Crystal record: CaPbZrTiO6 (Pmm2)

This crystal was built from Pb2ZrTiO6 (Amm2; itself made from PbTiO3 by substitution) by relaxing it anew from a structure of space group P4mm, then replacing 50% of the Pb by Sn in an ordered pattern, then replacing Sn by Ca.

How was it computed?
PBEsol: plane-wave DFT (our DFT code), gave the structure
HSE03: hybrid DFT (our DFT code), at the PBEsol geometry
MACE-MPA-0: machine-learned potential, relaxed for itself

Computing times, on virtual CPUs of a shared Intel Xeon (Granite Rapids) server
Method | k-points | One run
PBEsol (our DFT code) | 4×4×6 | 19 s on 1 CPU
r2SCAN (VASP) | 4×4×6 | not given
HSE03 (our DFT code) | 3×3×3 | 78 s on 1 CPU
MACE-MPA-0 | n/a | under 1 s on 1 CPU
One run is the wall time to compute the 10-atom cell from scratch, at fixed geometry with those k-points, plus any analysis of its bands, orbitals and charges, which differs between methods.

A machine-learned potential finds that this structure, once disturbed, distorts and gains at least 14 meV per atom. The HSE03 k-mesh misses a band edge, which was reached by a step of 0.54 eV along the PBEsol bands. Spin-orbit coupling is left out of the properties listed below, though the crystal holds Pb.

Where are the atoms?
The crystal is orthorhombic (Pmm2). Its primitive cell in POSCAR format:
CaPbZrTiO6
1.0
5.5496 0 0
0 5.5862 0
0 0 4.284
O Ti Zr Ca Pb
6 1 1 1 1
Direct
0.7551 0.2384 0.6399
0.2449 0.2384 0.6399
0.7551 0.7616 0.6399
0.2449 0.7616 0.6399
0 0 0.1331
0.5 0.5 0.093
0 0 0.5428
0.5 0.5 0.5538
0.5 0 0.9578
0 0.5 0.9988

What does the calculation predict?
Method | Band gap (eV) | Formation energy (eV/atom) | Volume per atom (Å³) | Bulk modulus (GPa)
PBEsol | 2.29 | −2.837 | 13.28 | 111
HSE03 | 3.40 | n/a | n/a | n/a
MACE-MPA-0 | n/a | −2.899 | 14.61 | n/a

In PBEsol the gap is indirect; the valence edge is mainly O p and Pb s; the conduction edge is mainly Ti d and Zr d.

What is known of its stability?
At 0 K, PBEsol finds no imaginary vibration at the zone centre, though MACE-MPA-0 finds it unstable against strain.